Pb3Si3N8 (C2)

This crystal was built from Ge3Si3N8 (C2; itself made from Si3N4 by substitution) by replacing Ge by Pb.

How was it computed?
Structure relaxed by PBEsol in the program Quantum ESPRESSO. Relaxed separately: the machine-learned potential PET-OMat-S.

Computing times, on virtual CPUs of a shared server
Method | k-points | One run
PBEsol (Quantum ESPRESSO) | 6×6×6 | 2.9 min on 8 CPUs
PET-OMat-S | n/a | under 1 s on 1 CPU
One run is the wall time to compute the 14-atom cell from scratch, at fixed geometry with those k-points, plus any analysis of its bands, orbitals and charges, which differs between methods.

Where are the atoms?
data_Pb3Si3N8
_symmetry_space_group_name_H-M 'C2'
_symmetry_Int_Tables_number 5
_cell_length_a 9.824
_cell_length_b 7.19
_cell_length_c 6.804
_cell_angle_alpha 90
_cell_angle_beta 131.19
_cell_angle_gamma 90
loop_
_atom_site_label
_atom_site_fract_x
_atom_site_fract_y
_atom_site_fract_z
N1 0.0491 0.0118 0.2683
N2 0.245 0.1923 0.7456
N3 0.2984 0.2919 0.2996
N4 0.0501 0.5151 0.3351
Si1 0 0.6536 0.5
Si2 0.2638 0.4964 0.4084
Pb1 0.102 0.2594 0.8682
Pb2 0 0.8126 0

What is known of its stability?
At 0 K, PET-OMat-S finds no imaginary vibration at the zone centre.

What does the calculation predict?
Formation energy (eV/atom): PBEsol gives 0.005, PET-OMat-S gives 0.096
Volume per atom (Å³): PBEsol gives 12.92, PET-OMat-S gives 13.43
Bulk modulus (GPa): PET-OMat-S gives 128

It has no band gap in PBEsol, and the states at the Fermi level are mainly N p.